Relaxed structures: ScRhCu2

In ScRhCu2, one Rh atom in 8 was replaced by Mn, Fe or Ru. All runs used one cell of 32 atoms, in which the atoms and the lattice relaxed.

ScRhCu2 (P4/mmm), relaxed in PBEsol:
{"group": "P4/mmm", "cell": {"a": 3.692, "c": 4.012}, "sites": [["Cu", "2e", 0, 0.5, 0.5], ["Rh", "1c", 0.5, 0.5, 0], ["Sc", "1a", 0, 0, 0]]}

ScRhCu2 (P4/mmm), relaxed in r2SCAN+rVV10:
{"group": "P4/mmm", "cell": {"a": 3.696, "c": 4.035}, "sites": [["Cu", "2e", 0, 0.5, 0.5], ["Rh", "1c", 0.5, 0.5, 0], ["Sc", "1a", 0, 0, 0]]}

ScRhCu2 (P4/mmm), relaxed in HSE06:
{"group": "P4/mmm", "cell": {"a": 3.713, "c": 4.111}, "sites": [["Cu", "2e", 0, 0.5, 0.5], ["Rh", "1c", 0.5, 0.5, 0], ["Sc", "1a", 0, 0, 0]]}

Mn substituting for Rh in ScRhCu2 (P4/mmm), 1 in 8, spin-polarized, relaxed in r2SCAN:
{"group": "I4/mmm", "cell": {"a": 10.557, "c": 8.038}, "sites": [["Cu", "16k", 0.1254, 0.3746, 0.25], ["Cu", "16m", 0.1247, 0.1247, 0.2455], ["Mn", "2a", 0, 0, 0], ["Rh", "2b", 0, 0, 0.5], ["Rh", "4c", 0, 0.5, 0], ["Rh", "8h", 0.2499, 0.2499, 0.5], ["Sc", "8i", 0, 0.2565, 0], ["Sc", "8j", 0, 0.2476, 0.5]]}

Mn substituting for Rh in ScRhCu2 (P4/mmm), 1 in 8, spin-polarized, relaxed in PBEsol:
{"group": "I4/mmm", "cell": {"a": 10.464, "c": 7.983}, "sites": [["Cu", "16k", 0.1253, 0.3747, 0.25], ["Cu", "16m", 0.1243, 0.1243, 0.2459], ["Mn", "2a", 0, 0, 0], ["Rh", "2b", 0, 0, 0.5], ["Rh", "4c", 0, 0.5, 0], ["Rh", "8h", 0.2496, 0.2496, 0.5], ["Sc", "8i", 0, 0.2529, 0], ["Sc", "8j", 0, 0.2483, 0.5]]}

Mn substituting for Rh in ScRhCu2 (P4/mmm), 1 in 8, spin-polarized, relaxed in r2SCAN+rVV10:
{"group": "I4/mmm", "cell": {"a": 10.519, "c": 8.0}, "sites": [["Cu", "16k", 0.1254, 0.3746, 0.25], ["Cu", "16m", 0.1247, 0.1247, 0.2456], ["Mn", "2a", 0, 0, 0], ["Rh", "2b", 0, 0, 0.5], ["Rh", "4c", 0, 0.5, 0], ["Rh", "8h", 0.2498, 0.2498, 0.5], ["Sc", "8i", 0, 0.256, 0], ["Sc", "8j", 0, 0.2477, 0.5]]}

Fe substituting for Rh in ScRhCu2 (P4/mmm), 1 in 8, relaxed in r2SCAN:
{"group": "I4/mmm", "cell": {"a": 10.434, "c": 8.127}, "sites": [["Cu", "16k", 0.1252, 0.3748, 0.25], ["Cu", "16m", 0.1236, 0.1236, 0.2479], ["Fe", "2a", 0, 0, 0], ["Rh", "2b", 0, 0, 0.5], ["Rh", "4c", 0, 0.5, 0], ["Rh", "8h", 0.2493, 0.2493, 0.5], ["Sc", "8i", 0, 0.2455, 0], ["Sc", "8j", 0, 0.2498, 0.5]]}

Fe substituting for Rh in ScRhCu2 (P4/mmm), 1 in 8, relaxed in PBEsol:
{"group": "I4/mmm", "cell": {"a": 10.389, "c": 8.041}, "sites": [["Cu", "16k", 0.1252, 0.3748, 0.25], ["Cu", "16m", 0.1237, 0.1237, 0.2483], ["Fe", "2a", 0, 0, 0], ["Rh", "2b", 0, 0, 0.5], ["Rh", "4c", 0, 0.5, 0], ["Rh", "8h", 0.2494, 0.2494, 0.5], ["Sc", "8i", 0, 0.2451, 0], ["Sc", "8j", 0, 0.25, 0.5]]}

Fe substituting for Rh in ScRhCu2 (P4/mmm), 1 in 8, relaxed in r2SCAN+rVV10:
{"group": "I4/mmm", "cell": {"a": 10.398, "c": 8.088}, "sites": [["Cu", "16k", 0.1252, 0.3748, 0.25], ["Cu", "16m", 0.1237, 0.1237, 0.2479], ["Fe", "2a", 0, 0, 0], ["Rh", "2b", 0, 0, 0.5], ["Rh", "4c", 0, 0.5, 0], ["Rh", "8h", 0.2493, 0.2493, 0.5], ["Sc", "8i", 0, 0.2455, 0], ["Sc", "8j", 0, 0.2498, 0.5]]}

Ru substituting for Rh in ScRhCu2 (P4/mmm), 1 in 8, relaxed in r2SCAN:
{"group": "I4/mmm", "cell": {"a": 10.459, "c": 8.146}, "sites": [["Cu", "16k", 0.125, 0.375, 0.25], ["Cu", "16m", 0.125, 0.125, 0.2503], ["Rh", "2b", 0, 0, 0.5], ["Rh", "4c", 0, 0.5, 0], ["Rh", "8h", 0.2495, 0.2495, 0.5], ["Ru", "2a", 0, 0, 0], ["Sc", "8i", 0, 0.2477, 0], ["Sc", "8j", 0, 0.2499, 0.5]]}

Ru substituting for Rh in ScRhCu2 (P4/mmm), 1 in 8, relaxed in PBEsol:
{"group": "I4/mmm", "cell": {"a": 10.417, "c": 8.056}, "sites": [["Cu", "16k", 0.125, 0.375, 0.25], ["Cu", "16m", 0.125, 0.125, 0.2503], ["Rh", "2b", 0, 0, 0.5], ["Rh", "4c", 0, 0.5, 0], ["Rh", "8h", 0.2496, 0.2496, 0.5], ["Ru", "2a", 0, 0, 0], ["Sc", "8i", 0, 0.2478, 0], ["Sc", "8j", 0, 0.2499, 0.5]]}

Ru substituting for Rh in ScRhCu2 (P4/mmm), 1 in 8, relaxed in r2SCAN+rVV10:
{"group": "I4/mmm", "cell": {"a": 10.424, "c": 8.106}, "sites": [["Cu", "16k", 0.125, 0.375, 0.25], ["Cu", "16m", 0.125, 0.125, 0.2503], ["Rh", "2b", 0, 0, 0.5], ["Rh", "4c", 0, 0.5, 0], ["Rh", "8h", 0.2495, 0.2495, 0.5], ["Ru", "2a", 0, 0, 0], ["Sc", "8i", 0, 0.2478, 0], ["Sc", "8j", 0, 0.2499, 0.5]]}

Ru substituting for Rh in ScRhCu2 (P4/mmm), 1 in 8, relaxed in HSE06:
{"group": "I4/mmm", "cell": {"a": 10.457, "c": 8.283}, "sites": [["Cu", "16k", 0.125, 0.375, 0.25], ["Cu", "16m", 0.125, 0.125, 0.2502], ["Rh", "2b", 0, 0, 0.5], ["Rh", "4c", 0, 0.5, 0], ["Rh", "8h", 0.2493, 0.2493, 0.5], ["Ru", "2a", 0, 0, 0], ["Sc", "8i", 0, 0.2472, 0], ["Sc", "8j", 0, 0.2499, 0.5]]}
